Relaxed structures: Pt2Te3

In Pt2Te3, one Pt atom in 12 (next to 3 Pt and 3 Te) was replaced by Al, Ga or Ge. All runs used one cell of 30 atoms, in which the atoms and the lattice relaxed.

Pt2Te3 (C2/m), relaxed in r2SCAN:
{"group": "C2/m", "cell": {"a": 6.965, "b": 4.022, "c": 17.899, "beta": 97.44}, "sites": [["Pt", "4i", 0.0511, 0, 0.1541], ["Pt", "4i", 0.1529, 0, 0.4587], ["Te", "4i", 0.0364, 0.5, 0.6095], ["Te", "4i", 0.141, 0.5, 0.9225], ["Te", "4i", 0.2438, 0.5, 0.2324]]}

Pt2Te3 (C2/m), relaxed in HSE06:
{"group": "C2/m", "cell": {"a": 6.951, "b": 4.014, "c": 17.527, "beta": 97.59}, "sites": [["Pt", "4i", 0.0511, 0, 0.1543], ["Pt", "4i", 0.1529, 0, 0.4586], ["Te", "4i", 0.0366, 0.5, 0.61], ["Te", "4i", 0.1412, 0.5, 0.9227], ["Te", "4i", 0.244, 0.5, 0.2332]]}

Al substituting for Pt (next to 3 Pt and 3 Te) in Pt2Te3 (C2/m), 1 in 12, relaxed in r2SCAN:
30
Lattice="-0.0003 6.9896 -0.0007 -6.0536 3.4951 -0.0015 -2.0148 1.1633 17.7186" pbc="T T T"
Te -6.051 5.823 1.374
Te -2.017 5.826 1.379
Te -4.036 9.318 1.379
Pt -6.053 3.494 2.733
Pt -2.018 3.495 2.726
Pt -4.035 6.99 2.733
Te -2.017 1.167 4.115
Te -4.034 4.659 4.114
Te -6.055 8.153 4.114
Te -6.028 5.81 6.887
Te -2.018 5.846 6.896
Te -4.054 9.309 6.896
Pt -6.054 3.495 8.135
Pt -4.036 6.99 8.135
Al -2.01 3.491 8.375
Pt -2.017 1.169 9.594
Pt -4.029 4.656 9.587
Pt -6.056 8.152 9.592
Te -4 2.349 10.804
Te -6.085 5.843 10.798
Te -2.017 5.784 10.804
Te -6.051 3.495 13.587
Te -2.017 3.494 13.567
Te -4.034 6.988 13.587
Pt -4.036 4.66 14.964
Pt -6.05 8.155 14.96
Pt -2.017 8.151 14.961
Te -4.029 2.331 16.318
Te -6.06 5.829 16.317
Te -2.015 5.818 16.318

Al substituting for Pt (next to 3 Pt and 3 Te) in Pt2Te3 (C2/m), 1 in 12, relaxed in PBEsol:
30
Lattice="0.0007 6.9792 0.0005 -6.0431 3.489 0.001 -2.0165 1.1642 16.7373" pbc="T T T"
Te -6.043 5.816 1.233
Te -2.016 5.819 1.24
Te -4.032 9.306 1.24
Pt -6.045 3.49 2.575
Pt -2.017 3.491 2.563
Pt -4.031 6.98 2.575
Te -2.017 1.169 3.939
Te -4.027 4.652 3.94
Te -6.049 8.141 3.94
Te -6.019 5.802 6.417
Te -2.015 5.841 6.422
Te -4.05 9.293 6.423
Pt -4.029 6.98 7.657
Pt -6.044 10.468 7.658
Al -2.012 3.488 7.926
Pt -2.015 1.165 9.06
Pt -4.027 4.651 9.054
Pt -6.045 8.141 9.061
Te -3.999 2.345 10.273
Te -6.074 5.833 10.272
Te -2.016 5.78 10.273
Te -6.043 3.49 12.801
Te -2.016 3.491 12.782
Te -4.029 6.978 12.801
Pt -4.033 4.655 14.161
Pt -6.04 8.144 14.158
Pt -2.015 8.139 14.157
Te -4.022 2.328 15.493
Te -6.053 5.821 15.495
Te -2.013 5.809 15.493

Al substituting for Pt (next to 3 Pt and 3 Te) in Pt2Te3 (C2/m), 1 in 12, relaxed in HSE06:
30
Lattice="0.0008 6.9801 0 -6.0437 3.4893 0 -2.0147 1.1632 17.3189" pbc="T T T"
Te -6.043 5.816 1.34
Te -2.015 5.819 1.345
Te -4.031 9.306 1.345
Pt -6.045 3.49 2.677
Pt -2.016 3.491 2.667
Pt -4.03 6.981 2.677
Te -2.017 1.166 4.037
Te -4.029 4.653 4.036
Te -6.047 8.143 4.037
Te -6.017 5.801 6.716
Te -2.015 5.841 6.723
Te -4.05 9.294 6.723
Pt -4.029 6.981 7.954
Pt -6.044 10.47 7.954
Al -2.008 3.486 8.16
Pt -2.015 1.168 9.379
Pt -4.024 4.65 9.373
Pt -6.048 8.141 9.379
Te -3.995 2.348 10.565
Te -6.077 5.836 10.56
Te -2.016 5.776 10.565
Te -6.041 3.49 13.276
Te -2.015 3.49 13.252
Te -4.028 6.977 13.276
Pt -4.03 4.654 14.631
Pt -6.04 8.144 14.627
Pt -2.013 8.14 14.627
Te -4.023 2.327 15.962
Te -6.051 5.82 15.962
Te -2.011 5.811 15.962

Ga substituting for Pt (next to 3 Pt and 3 Te) in Pt2Te3 (C2/m), 1 in 12, relaxed in r2SCAN:
30
Lattice="-0.0011 6.9802 -0.0022 -6.0466 3.491 -0.0044 -2.0065 1.1585 17.7989" pbc="T T T"
Te -6.043 5.816 1.387
Te -2.014 5.817 1.391
Te -4.031 9.306 1.388
Pt -6.045 3.49 2.749
Pt -2.015 3.49 2.746
Pt -4.03 6.98 2.749
Te -4.033 4.655 4.134
Te -6.046 8.145 4.131
Te -2.016 8.142 4.133
Te -5.984 5.781 6.906
Te -2.01 5.877 6.907
Te -4.081 9.273 6.905
Pt -4.025 6.978 8.185
Pt -6.042 10.467 8.182
Ga -2.01 3.487 8.275
Pt -6.045 8.138 9.649
Pt -2.009 1.165 9.653
Pt -4.023 4.649 9.65
Te -4.02 2.328 10.857
Te -6.049 5.819 10.857
Te -2.011 5.807 10.857
Te -6.039 3.487 13.65
Te -2.009 3.487 13.638
Te -4.024 6.976 13.65
Pt -4.026 4.651 15.032
Pt -6.04 8.141 15.027
Pt -2.01 8.139 15.029
Te -4.022 2.324 16.39
Te -6.046 5.817 16.388
Te -2.009 5.811 16.39

Ga substituting for Pt (next to 3 Pt and 3 Te) in Pt2Te3 (C2/m), 1 in 12, relaxed in PBEsol:
30
Lattice="-0.0003 6.9732 -0.0006 -6.0394 3.4868 -0.0012 -2.0106 1.1608 16.7641" pbc="T T T"
Te -6.038 5.81 1.237
Te -2.014 5.814 1.241
Te -4.03 9.297 1.241
Pt -6.041 3.488 2.58
Pt -2.015 3.488 2.57
Pt -4.028 6.974 2.58
Te -2.016 1.165 3.947
Te -4.028 4.65 3.949
Te -6.043 8.136 3.946
Te -5.977 5.775 6.411
Te -2.01 5.875 6.41
Te -4.08 9.263 6.409
Pt -4.022 6.973 7.677
Pt -6.037 10.456 7.677
Ga -2.012 3.486 7.829
Pt -2.009 1.163 9.089
Pt -4.025 4.648 9.087
Pt -6.038 8.132 9.088
Te -4.015 2.329 10.293
Te -6.049 5.817 10.297
Te -2.011 5.799 10.293
Te -6.035 3.485 12.824
Te -2.011 3.486 12.811
Te -4.023 6.971 12.824
Pt -4.026 4.649 14.187
Pt -6.036 8.135 14.184
Pt -2.011 8.132 14.185
Te -4.02 2.324 15.522
Te -6.043 5.814 15.524
Te -2.009 5.806 15.522

Ga substituting for Pt (next to 3 Pt and 3 Te) in Pt2Te3 (C2/m), 1 in 12, relaxed in HSE06:
30
Lattice="0 6.9729 -0.0017 -6.0387 3.4864 -0.0035 -2.0056 1.1579 17.3645" pbc="T T T"
Te -6.037 5.81 1.348
Te -4.028 9.296 1.349
Te -2.013 5.813 1.351
Pt -6.04 3.487 2.687
Pt -2.014 3.487 2.681
Pt -4.027 6.974 2.687
Te -4.03 4.651 4.05
Te -6.041 8.137 4.047
Te -2.015 8.136 4.049
Te -5.97 5.771 6.723
Te -2.005 5.878 6.717
Te -4.08 9.257 6.715
Ga -2.012 3.486 8.034
Pt -4.017 6.97 7.988
Pt -6.032 10.453 7.987
Pt -2.006 1.167 9.419
Pt -4.017 4.643 9.419
Pt -6.04 8.126 9.415
Te -4.016 2.324 10.598
Te -6.042 5.812 10.603
Te -2.007 5.802 10.598
Te -6.031 3.483 13.31
Te -2.007 3.483 13.295
Te -4.019 6.968 13.31
Pt -2.007 1.158 14.668
Pt -4.02 4.646 14.669
Pt -6.032 8.132 14.665
Te -4.018 2.321 16.004
Te -6.038 5.81 16.003
Te -2.006 5.806 16.004

Ge substituting for Pt (next to 3 Pt and 3 Te) in Pt2Te3 (C2/m), 1 in 12, relaxed in r2SCAN:
30
Lattice="-0.0005 6.983 -0.0012 -6.0482 3.4919 -0.0023 -2.0114 1.1613 17.7768" pbc="T T T"
Te -6.042 5.816 1.41
Te -2.014 5.822 1.412
Te -4.034 9.308 1.411
Pt -6.046 3.491 2.773
Pt -2.015 3.491 2.768
Pt -4.03 6.982 2.773
Te -4.033 4.656 4.155
Te -6.045 8.147 4.154
Te -2.014 8.144 4.155
Te -5.986 5.783 6.874
Te -2.016 5.89 6.873
Te -4.094 9.275 6.872
Pt -4.031 6.983 8.158
Pt -6.048 10.474 8.157
Ge -2.017 3.492 8.306
Pt -2.014 1.175 9.619
Pt -4.022 4.649 9.616
Pt -6.057 8.14 9.617
Te -6.042 5.816 10.84
Te -2.015 5.824 10.84
Te -4.036 9.308 10.839
Te -2.011 3.489 13.617
Te -4.027 6.981 13.626
Te -6.044 10.472 13.625
Pt -2.012 1.161 15.007
Pt -4.028 4.653 15.006
Pt -6.044 8.145 15.005
Te -4.025 2.327 16.365
Te -6.048 5.819 16.364
Te -2.012 5.814 16.365

Ge substituting for Pt (next to 3 Pt and 3 Te) in Pt2Te3 (C2/m), 1 in 12, relaxed in PBEsol:
30
Lattice="0.0004 6.9729 -0.002 -6.0381 3.4861 -0.004 -2.004 1.157 16.777" pbc="T T T"
Te -6.03 5.806 1.239
Te -2.011 5.816 1.243
Te -4.029 9.293 1.241
Pt -6.038 3.486 2.586
Pt -2.012 3.486 2.571
Pt -4.025 6.972 2.586
Te -6.043 8.133 3.95
Te -2.014 1.167 3.954
Te -4.025 4.648 3.953
Te -5.958 5.764 6.391
Te -2.006 5.89 6.39
Te -4.091 9.251 6.388
Pt -4.017 6.971 7.671
Pt -6.032 10.453 7.669
Ge -2.013 3.487 7.891
Pt -2.005 1.167 9.088
Pt -4.016 4.643 9.084
Pt -6.039 8.126 9.084
Te -6.033 5.808 10.308
Te -2.009 5.81 10.305
Te -4.022 9.294 10.303
Te -2.003 3.481 12.826
Te -4.016 6.968 12.83
Te -6.029 10.453 12.828
Pt -4.019 4.645 14.195
Pt -6.03 8.131 14.194
Pt -2.005 8.13 14.196
Te -4.015 2.323 15.534
Te -6.037 5.81 15.533
Te -2.006 5.802 15.534

Ge substituting for Pt (next to 3 Pt and 3 Te) in Pt2Te3 (C2/m), 1 in 12, relaxed in HSE06:
30
Lattice="-0.0005 6.9702 -0.0009 -6.0372 3.4856 -0.0018 -2.0088 1.1598 17.3828" pbc="T T T"
Te -6.03 5.805 1.368
Te -2.01 5.812 1.37
Te -4.027 9.29 1.369
Pt -6.035 3.484 2.709
Pt -2.011 3.484 2.702
Pt -4.023 6.969 2.709
Te -4.025 4.647 4.07
Te -6.034 8.132 4.069
Te -2.011 8.129 4.07
Te -5.979 5.775 6.711
Te -2.013 5.877 6.71
Te -4.085 9.26 6.709
Pt -6.037 3.485 7.98
Pt -4.025 6.971 7.98
Ge -2.013 3.485 8.09
Pt -2.011 1.179 9.409
Pt -4.009 4.638 9.406
Pt -6.052 8.123 9.407
Te -6.03 5.804 10.606
Te -2.012 5.816 10.608
Te -4.031 9.29 10.607
Te -6.034 3.483 13.321
Te -2.009 3.483 13.311
Te -4.021 6.969 13.321
Pt -2.009 1.16 14.681
Pt -4.021 4.645 14.68
Pt -6.034 8.13 14.679
Te -4.019 2.322 16.017
Te -6.037 5.809 16.017
Te -2.009 5.805 16.017
